Orthorhombic HfSc2N3 from first principles

HfSc2N3 was derived from HfN (Fm-3m) by replacing 66.7% of the Hf by Sc in an ordered pattern.

We optimised the atoms and lattice with plane-wave PBEsol in VASP, keeping the symmetry. For comparison we relaxed it with the machine-learned potential PET-OMAD-S.

Computing times, on virtual CPUs of a shared server
Method | k-points | One run
PBEsol (VASP) | 13×13×13 | 2.6 min on 4 CPUs
PET-OMAD-S | n/a | under 1 s on 1 CPU
One run is the wall time to compute the 6-atom cell from scratch, at fixed geometry with those k-points, plus any analysis of its bands, orbitals and charges, which differs between methods.

The plasma energy is the unscreened one, from the bands' slopes on the Fermi surface, which was sampled on a fine grid of its own, and not on the k-mesh. It is not the plasmon's energy, which is shifted by transitions between bands. Among metals that have been measured, Drude fits to optical data mostly come within 10% of such values for simple and noble metals. They are up to about 40% lower for transition metals and their compounds, and lower still for strongly correlated ones. The mean over directions is a root mean square. Spin-orbit coupling can matter with Hf: in tests on metals with 5d elements, it lowered the plasma energy by 5% typically and 17% at most. The product ρλ of resistivity and mean free path follows from the Fermi surface alone, which was sampled on a fine grid of its own, and not on the k-mesh. It assumes one mean free path λ for all electrons, and gives neither ρ nor λ by itself. The smaller it is, the less resistivity a thin film's or wire's surfaces add. As a guide to real films it is rough: among metals that have been measured, fits to resistivity against thickness match it for some, and are larger for most, at times tenfold. The mean over directions is a harmonic one. Spin-orbit coupling can matter with Hf: in tests on W and Pt, it raised ρλ by 10 to 25%.

The crystal is orthorhombic (Immm). Its primitive cell in extended XYZ format, in Å:
6
Lattice="-2.2384 0 -2.2384 0 -4.4649 0 -2.2394 -2.2325 4.4777" pbc="T T T"
N -0.024 -2.232 0.024
N -2.215 -2.232 2.215
N -2.239 -4.465 0
Sc -4.47 -2.232 2.232
Sc -2.246 -4.465 2.246
Hf -2.239 -2.232 0

Property | Method and value
Formation energy (eV/atom) | PBEsol gives −2.143, PET-OMAD-S gives −2.132
Volume per atom (Å³) | PBEsol gives 11.19, PET-OMAD-S gives 11.16
Drude plasma energy (mean over directions), in eV | PBEsol gives 5.71
Resistivity times mean free path, ρλ (mean over directions), in 10⁻¹⁶ Ω m² | PBEsol gives 13.60

It has no band gap in PBEsol, and the states at the Fermi level are mainly Sc d and Hf d.

At 0 K, PET-OMAD-S finds no imaginary vibration in a supercell of 48 atoms. Its PBEsol energy of mixing from HfN and ScN in the Fm-3m structure is −87 meV/atom.